Computed properties of Lu2ScInN4 (P4/mmm)

Lu2ScInN4 was built from Y2ScInN4 (P4/mmm; itself made from ScN by substitution) by replacing Y by Lu.

r2SCAN: meta-GGA DFT (VASP), gave the structure
HSE06: hybrid DFT (VASP), at the r2SCAN geometry
PBEsol: plane-wave DFT (VASP), relaxed for itself
PET-MAD-S 1.6: machine-learned potential, relaxed for itself

Computing times, on virtual CPUs of a shared AMD EPYC server
Method | k-points | One run
r2SCAN (VASP) | 8×8×8 | not given
r2SCAN (GPAW) | 8×8×8 | 6.4 min on 8 CPUs
PBEsol (VASP) | 8×8×8 | not given
mBJ (VASP) | 8×8×8 | not given
HSE06 (VASP) | 5×5×5 | not given
PET-MAD-S 1.6 | n/a | under 1 s on 1 CPU
One run is the wall time to compute the 8-atom cell from scratch, at fixed geometry with those k-points, plus any analysis of its bands, orbitals and charges, which differs between methods.

The crystal is tetragonal (P4/mmm). Its primitive cell in POSCAR format:
Lu2ScInN4
1.0
4.6846 0 0
0 4.6846 0
0 0 4.6745
N Sc Lu In
4 1 2 1
Direct
0.5 0 0.5
0.5 0.5 0
0 0.5 0.5
0 0 0
0 0 0.5
0 0.5 0
0.5 0 0
0.5 0.5 0.5

Lu has 6 N at 2.34 Å; Sc has 6 N at 2.34 Å; In has 6 N at 2.34 Å.

Property | Method and value
Band gap (eV) | r2SCAN gives 0.42, HSE06 gives 1.05, PBEsol gives 0.00
Formation energy (eV/atom) | r2SCAN gives −1.545, PBEsol gives −1.412, PET-MAD-S 1.6 gives −1.594
Volume per atom (Å³) | r2SCAN gives 12.82, PBEsol gives 12.57, PET-MAD-S 1.6 gives 12.59
Bulk modulus (GPa) | PBEsol gives 187, PET-MAD-S 1.6 gives 178
Harmonic-mean electron mass (m_e) | r2SCAN gives 0.095
Harmonic-mean hole mass (m_e) | r2SCAN gives 0.23
Shear modulus (GPa) | PBEsol gives 134, PET-MAD-S 1.6 gives 141
Debye temperature from elasticity (K) | PBEsol gives 536, PET-MAD-S 1.6 gives 548

In r2SCAN the gap is direct; the valence edge is mainly N p and Lu f; the conduction edge is mainly In s and N s.

At 0 K, PBEsol finds no imaginary vibration at the zone centre.